Orthorhombic Mg2In from first principles

The starting structure is a calculated one from the Alexandria database (agm002096845).

Method
The geometry is from PBEsol (our DFT code, 420 eV cutoff) under symmetry constraints. Values from the hybrid HSE06 (our DFT code) follow a separate relaxation.

Computing times, on virtual CPUs of a shared AMD EPYC server
Method | k-points | One run
PBEsol (our DFT code) | 12×12×9 | 30 s on 1 CPU
r2SCAN (our DFT code) | 12×12×9 | 27 s on 1 CPU
HSE06 (our DFT code) | 10×10×7 | 30 s on 4 CPUs
RPA@r2SCAN (VASP) | n/a | not given
One run is the wall time to compute the 3-atom cell from scratch, at fixed geometry with those k-points, plus any analysis of its bands, orbitals and charges, which differs between methods. The RPA's time for a cell covers about twenty starts of its program, on the primitive cell and several k-meshes, which count as one run.

The plasma energy is the unscreened one, from the bands' slopes on the Fermi surface, which was sampled on a fine grid of its own, and not on the k-mesh. It is not the plasmon's energy, which is shifted by transitions between bands. Among metals that have been measured, Drude fits to optical data mostly come within 10% of such values for simple and noble metals. They are up to about 40% lower for transition metals and their compounds, and lower still for strongly correlated ones. The mean over directions is a root mean square. The product ρλ of resistivity and mean free path follows from the Fermi surface alone, which was sampled on a fine grid of its own, and not on the k-mesh. It assumes one mean free path λ for all electrons, and gives neither ρ nor λ by itself. The smaller it is, the less resistivity a thin film's or wire's surfaces add. As a guide to real films it is rough: among metals that have been measured, fits to resistivity against thickness match it for some, and are larger for most, at times tenfold. The mean over directions is a harmonic one. HSE06 tends to make a metal's bands too wide and its moments too large, so a GGA is often nearer to measurement.

Structure
The crystal is orthorhombic (Immm). Its primitive cell in extended XYZ format, in Å:
3
Lattice="5.1541 -1.6162 -0.0822 5.1541 1.6162 -0.0822 -1.8707 0 4.0559" pbc="T T T"
Mg 2.822 0 1.302
Mg 5.615 0 2.59
In 0 0 0

Properties
Property | Method and value
Formation energy (eV/atom) | PBEsol gives −0.100, HSE06 gives −0.101
Volume per atom (Å³) | PBEsol gives 22.36, HSE06 gives 22.90
Drude plasma energy (mean over directions), in eV | PBEsol gives 8.01
Resistivity times mean free path, ρλ (mean over directions), in 10⁻¹⁶ Ω m² | PBEsol gives 10.33

It has no band gap in PBEsol. It has none in HSE06 either.

Stability
At 0 K, PBEsol finds no imaginary vibration in a supercell of 192 atoms. The RPA's numerical error is about 5 meV per atom in a crystal with a clear gap and 15 in one without, or at times three times that, so it doesn't resolve smaller differences. In RPA@r2SCAN (VASP), at the PBEsol geometry and so with some strain energy, this crystal's formation energy from the elements is −0.079 eV/atom.